Relaxed structures: LaLuO3

In LaLuO3, every Lu atom was replaced by Al, Sc, Ti or Y. Each began in the structure of LaLuO3, and the atoms and the lattice relaxed within its symmetry.

LaTiO3 (P3m1), held on the lattice of LaLuO3, spin-polarized, relaxed in PBEsol (VASP):
{"group": "P3m1", "cell": {"a": 3.729, "c": 5.855}, "sites": [["La", "1a", 0, 0, 0.7983], ["O", "1a", 0, 0, 0.3044], ["O", "1b", "1/3", "2/3", 0.9921], ["O", "1c", "2/3", "1/3", 0.6153], ["Ti", "1c", "2/3", "1/3", 0.29]]}
